Relaxed structures: C

In pure C, one C atom in 48 (site 1 of 2) was replaced by S or Cl. All runs used one cell of 48 atoms, in which the atoms and the lattice relaxed.

C (P63/mmc), relaxed in vdW-DF3-opt2 (Quantum ESPRESSO) (doubtful: the k-mesh, or the interpolation on it, may be too coarse):
{"group": "P6_3/mmc", "cell": {"a": 2.465, "c": 6.494}, "sites": [["C", "2b", 0, 0, 0.25], ["C", "2c", "1/3", "2/3", 0.25]]}

C (P63/mmc), relaxed in SCAN+rVV10 (VASP) (doubtful: the k-mesh, or the interpolation on it, may be too coarse):
{"group": "P6_3/mmc", "cell": {"a": 2.453, "c": 6.618}, "sites": [["C", "2b", 0, 0, 0.25], ["C", "2c", "1/3", "2/3", 0.25]]}

S substituting for C (site 1 of 2) in C (P63/mmc), 1 in 48, relaxed in r2SCAN+rVV10 (our DFT code) (doubtful: the cell's symmetry or starting geometry may have kept it from a lower structure):
{"group": "R32", "cell": {"a": 8.579, "c": 19.976}, "sites": [["C", "3a", 0, 0, 0], ["C", "6c", 0, 0, 0.1667], ["C", "6c", 0, 0, 0.3332], ["C", "9d", 0, 0.3333, 0], ["C", "9d", 0, 0.5, 0], ["C", "9d", 0, 0.8334, 0], ["C", "9e", 0, 0.1896, 0.5], ["C", "9e", 0, 0.5023, 0.5], ["C", "9e", 0, 0.6654, 0.5], ["C", "18f", 0, 0.8333, 0.6667], ["C", "18f", 0.0001, 0.5, 0.6667], ["C", "18f", 0.0033, 0.1655, 0.8333], ["C", "18f", 0.0091, 0.5037, 0.8334], ["S", "3b", 0, 0, 0.5]]}

S substituting for C (site 1 of 2) in C (P63/mmc), 1 in 48, relaxed in rVV10 (our DFT code) (doubtful: the cell's symmetry or starting geometry may have kept it from a lower structure):
{"group": "R32", "cell": {"a": 8.632, "c": 20.194}, "sites": [["C", "3a", 0, 0, 0], ["C", "6c", 0, 0, 0.1669], ["C", "6c", 0, 0, 0.3331], ["C", "9d", 0, 0.3333, 0], ["C", "9d", 0, 0.5, 0], ["C", "9d", 0, 0.8334, 0], ["C", "9e", 0, 0.1898, 0.5], ["C", "9e", 0, 0.5023, 0.5], ["C", "9e", 0, 0.6655, 0.5], ["C", "18f", 0, 0.8333, 0.6668], ["C", "18f", 0.0001, 0.5, 0.6666], ["C", "18f", 0.0034, 0.1655, 0.8331], ["C", "18f", 0.0091, 0.5037, 0.8334], ["S", "3b", 0, 0, 0.5]]}

S substituting for C (site 1 of 2) in C (P63/mmc), 1 in 48, relaxed in vdW-DF3-opt2 (Quantum ESPRESSO) (doubtful: the cell's symmetry or starting geometry may have kept it from a lower structure):
{"group": "R32", "cell": {"a": 8.612, "c": 19.578}, "sites": [["C", "3a", 0, 0, 0], ["C", "6c", 0, 0, 0.1668], ["C", "6c", 0, 0, 0.3331], ["C", "9d", 0, 0.3333, 0], ["C", "9d", 0, 0.5, 0], ["C", "9d", 0, 0.8334, 0], ["C", "9e", 0, 0.1899, 0.5], ["C", "9e", 0, 0.5023, 0.5], ["C", "9e", 0, 0.6656, 0.5], ["C", "18f", 0, 0.8333, 0.6668], ["C", "18f", 0.0001, 0.5, 0.6666], ["C", "18f", 0.0035, 0.1656, 0.8332], ["C", "18f", 0.0091, 0.5038, 0.8334], ["S", "3b", 0, 0, 0.5]]}

S substituting for C (site 1 of 2) in C (P63/mmc), 1 in 48, relaxed in SCAN+rVV10 (VASP) (doubtful: the cell's symmetry or starting geometry may have kept it from a lower structure):
{"group": "R32", "cell": {"a": 8.57, "c": 19.956}, "sites": [["C", "3a", 0, 0, 0], ["C", "6c", 0, 0, 0.1667], ["C", "6c", 0, 0, 0.3332], ["C", "9d", 0, 0.3333, 0], ["C", "9d", 0, 0.5, 0], ["C", "9d", 0, 0.8334, 0], ["C", "9e", 0, 0.1894, 0.5], ["C", "9e", 0, 0.5023, 0.5], ["C", "9e", 0, 0.6655, 0.5], ["C", "18f", 0, 0.8333, 0.6667], ["C", "18f", 0.0001, 0.5, 0.6667], ["C", "18f", 0.0034, 0.1655, 0.8333], ["C", "18f", 0.009, 0.5037, 0.8334], ["S", "3b", 0, 0, 0.5]]}

S substituting for C (site 1 of 2) in C (P63/mmc), 1 in 48, relaxed in LDA (SIESTA) (doubtful: the cell's symmetry or starting geometry may have kept it from a lower structure):
{"group": "R32", "cell": {"a": 8.642, "c": 18.943}, "sites": [["C", "3a", 0, 0, 0], ["C", "6c", 0, 0, 0.1668], ["C", "6c", 0, 0, 0.333], ["C", "9d", 0, 0.3333, 0], ["C", "9d", 0, 0.5, 0], ["C", "9d", 0, 0.8334, 0], ["C", "9e", 0, 0.1897, 0.5], ["C", "9e", 0, 0.502, 0.5], ["C", "9e", 0, 0.6656, 0.5], ["C", "18f", 0, 0.8333, 0.6668], ["C", "18f", 0.0001, 0.5, 0.6666], ["C", "18f", 0.0036, 0.1657, 0.8333], ["C", "18f", 0.0091, 0.5043, 0.8334], ["S", "3b", 0, 0, 0.5]]}

Cl substituting for C (site 1 of 2) in C (P63/mmc), 1 in 48, relaxed in r2SCAN+rVV10 (our DFT code) (doubtful: the cell's symmetry or starting geometry may have kept it from a lower structure):
{"group": "R32", "cell": {"a": 8.588, "c": 19.848}, "sites": [["C", "3a", 0, 0, 0], ["C", "6c", 0, 0, 0.1666], ["C", "6c", 0, 0, 0.3338], ["C", "9d", 0, 0.3333, 0], ["C", "9d", 0, 0.5, 0], ["C", "9d", 0, 0.8334, 0], ["C", "9e", 0, 0.1977, 0.5], ["C", "9e", 0, 0.502, 0.5], ["C", "9e", 0, 0.6655, 0.5], ["C", "18f", 0, 0.8332, 0.6663], ["C", "18f", 0.0001, 0.5, 0.6668], ["C", "18f", 0.004, 0.1656, 0.8334], ["C", "18f", 0.0094, 0.5047, 0.8333], ["Cl", "3b", 0, 0, 0.5]]}

Cl substituting for C (site 1 of 2) in C (P63/mmc), 1 in 48, relaxed in rVV10 (our DFT code) (doubtful: the cell's symmetry or starting geometry may have kept it from a lower structure):
{"group": "R32", "cell": {"a": 8.643, "c": 20.074}, "sites": [["C", "3a", 0, 0, 0], ["C", "6c", 0, 0, 0.1662], ["C", "6c", 0, 0, 0.3338], ["C", "9d", 0, 0.3333, 0], ["C", "9d", 0, 0.5, 0], ["C", "9d", 0, 0.8334, 0], ["C", "9e", 0, 0.1984, 0.5], ["C", "9e", 0, 0.5021, 0.5], ["C", "9e", 0, 0.6656, 0.5], ["C", "18f", 0, 0.8332, 0.6664], ["C", "18f", 0.0001, 0.5, 0.6668], ["C", "18f", 0.0042, 0.1656, 0.8337], ["C", "18f", 0.0096, 0.5048, 0.8332], ["Cl", "3b", 0, 0, 0.5]]}

Cl substituting for C (site 1 of 2) in C (P63/mmc), 1 in 48, relaxed in vdW-DF3-opt2 (Quantum ESPRESSO) (doubtful: the cell's symmetry or starting geometry may have kept it from a lower structure):
{"group": "R32", "cell": {"a": 8.622, "c": 19.431}, "sites": [["C", "3a", 0, 0, 0], ["C", "6c", 0, 0, 0.1665], ["C", "6c", 0, 0, 0.3337], ["C", "9d", 0, 0.3333, 0], ["C", "9d", 0, 0.5001, 0], ["C", "9d", 0, 0.8334, 0], ["C", "9e", 0, 0.198, 0.5], ["C", "9e", 0, 0.5021, 0.5], ["C", "9e", 0, 0.6655, 0.5], ["C", "18f", 0, 0.8332, 0.6664], ["C", "18f", 0.0001, 0.5, 0.6667], ["C", "18f", 0.0041, 0.1656, 0.8334], ["C", "18f", 0.0095, 0.5049, 0.8333], ["Cl", "3b", 0, 0, 0.5]]}

Cl substituting for C (site 1 of 2) in C (P63/mmc), 1 in 48, relaxed in SCAN+rVV10 (VASP) (doubtful: the cell's symmetry or starting geometry may have kept it from a lower structure):
{"group": "R32", "cell": {"a": 8.58, "c": 19.825}, "sites": [["C", "3a", 0, 0, 0], ["C", "6c", 0, 0, 0.1667], ["C", "6c", 0, 0, 0.3339], ["C", "9d", 0, 0.3333, 0], ["C", "9d", 0, 0.5, 0], ["C", "9d", 0, 0.8334, 0], ["C", "9e", 0, 0.1979, 0.5], ["C", "9e", 0, 0.502, 0.5], ["C", "9e", 0, 0.6656, 0.5], ["C", "18f", 0, 0.8332, 0.6662], ["C", "18f", 0.0001, 0.5, 0.6668], ["C", "18f", 0.0041, 0.1656, 0.8333], ["C", "18f", 0.0094, 0.5047, 0.8333], ["Cl", "3b", 0, 0, 0.5]]}

Cl substituting for C (site 1 of 2) in C (P63/mmc), 1 in 48, relaxed in LDA (SIESTA) (doubtful: the cell's symmetry or starting geometry may have kept it from a lower structure):
{"group": "R32", "cell": {"a": 8.649, "c": 18.797}, "sites": [["C", "3a", 0, 0, 0], ["C", "6c", 0, 0, 0.1665], ["C", "6c", 0, 0, 0.3335], ["C", "9d", 0, 0.3333, 0], ["C", "9d", 0, 0.5001, 0], ["C", "9d", 0, 0.8334, 0], ["C", "9e", 0, 0.1965, 0.5], ["C", "9e", 0, 0.5016, 0.5], ["C", "9e", 0, 0.6652, 0.5], ["C", "18f", 0, 0.8332, 0.6665], ["C", "18f", 0.0001, 0.5, 0.6667], ["C", "18f", 0.0039, 0.1657, 0.8335], ["C", "18f", 0.0094, 0.5053, 0.8333], ["Cl", "3b", 0, 0, 0.5]]}
